LiGeVO4 (Cmcm)

The starting structure is that of LiVSiO4 (Cmcm), with Si replaced by Ge.

VASP relaxed the atoms and the lattice in PBE+U, with PBE PAW potentials (Li_sv, O, V_pv, Ge_d), a 520 eV cutoff, Gaussian smearing of 0.05 eV, U = 3.25 eV on V d and 4×4×3 k-points along the computed cell's own vectors. r2SCAN was run once at that geometry, with no U, from the same starting spins. The spins are collinear and spin–orbit coupling is left out, so no moment has an orbital part. An atom's moment is the part within a sphere round it, so the atoms' moments needn't add up to the cell's. In a test, such moments on V to Ni lay typically 0.2 to 0.4 μB from measured ordered moments. In a test, a search of spin orders like the one below ended with antiparallel spins for three in four known antiferromagnets, and with parallel ones for seven in eight ferromagnets.

Computing times, on virtual CPUs of a shared Intel Xeon server
Method | k-points | Work | Runs | Total CPU time
PBE+U (VASP) | 4×4×3 | 1 cell of 28 atoms, relaxed | 8 | 4 h
r2SCAN (VASP) | 4×4×3 | 1 cell of 28 atoms, fixed geometry | 1 | 64 min
A total includes any relaxation, mostly from another method's geometry, and further runs for band edges, spin states, other properties or references, whose cells and meshes can differ.

The PBE+U formation energy is against the pure elements, each relaxed by the same method but with no U on V. It includes the fitted corrections of Wang et al. (2021) that the Materials Project uses: −0.687 eV for each O and −1.700 eV for each V. In a test on known compounds, such values lay typically 0.05 eV per atom from measured enthalpies, and over 0.18 in one case of ten. It doesn't show whether the crystal is stable against other compounds.

Property | Method and value
Net spin moment of the 28-atom cell | PBE+U gives 0.00 μB, r2SCAN gives 0.00 μB
Formation energy | PBE+U gives −2.366 eV/atom
Volume | PBE+U gives 10.77 Å³ per atom

In PBE+U the state given has antiparallel spins that cancel, and a gap at the computed k-points. Its spins started with sizes of 3 μB on V. The cell was doubled to hold this order. The crystal was first relaxed from a start with parallel spins, and two other patterns of signs were then tried at that geometry. The lower lay 27 meV per atom of V below the first state, so it was relaxed in its turn and is the one given. The first had parallel spins, with a net moment of 8.00 μB for this cell. An order that wasn't tried may lie lower. The relaxation kept the symmetry of the atoms and their starting spins. Any distortions of under 0.02 Å were then averaged out.

The crystal is orthorhombic (Cmcm). Its 28-atom cell in fractional coordinates:
a, b, c = 5.629, 6.248, 8.57 Å; α, β, γ = 90°, 90°, 90°
Li 0.5 0.25 0.1633
Li 0.5 0.75 0.8367
Li 0 0.25 0.6633
Li 0 0.75 0.3367
O 0.2547 0.25 0.9837
O 0.2547 0.75 0.0163
O 0.7453 0.75 0.0163
O 0.7453 0.25 0.9837
O 0.5 0.0178 0.7304
O 0.5 0.5178 0.2696
O 0.5 0.4822 0.7304
O 0.5 0.9822 0.2696
O 0.7547 0.25 0.4837
O 0.7547 0.75 0.5163
O 0.2453 0.75 0.5163
O 0.2453 0.25 0.4837
O 0 0.0178 0.2304
O 0 0.5178 0.7696
O 0 0.4822 0.2304
O 0 0.9822 0.7696
V 0 0 0
V 0 0.5 0
V 0.5 0 0.5
V 0.5 0.5 0.5
Ge 0.5 0.75 0.1545
Ge 0.5 0.25 0.8455
Ge 0 0.75 0.6545
Ge 0 0.25 0.3455

Spin moments in μB, in the same order of atoms:
PBE+U: 0.00 0.00 0.00 0.00 0.00 0.00 0.00 0.00 0.02 −0.02 −0.02 0.02 0.00 0.00 0.00 0.00 −0.02 0.02 0.02 −0.02 1.89 −1.89 −1.89 1.89 0.00 0.00 0.00 0.00
r2SCAN: 0.00 0.00 0.00 0.00 0.00 0.00 0.00 0.00 0.02 −0.02 −0.02 0.02 0.00 0.00 0.00 0.00 −0.02 0.02 0.02 −0.02 1.84 −1.84 −1.84 1.84 0.00 0.00 0.00 0.00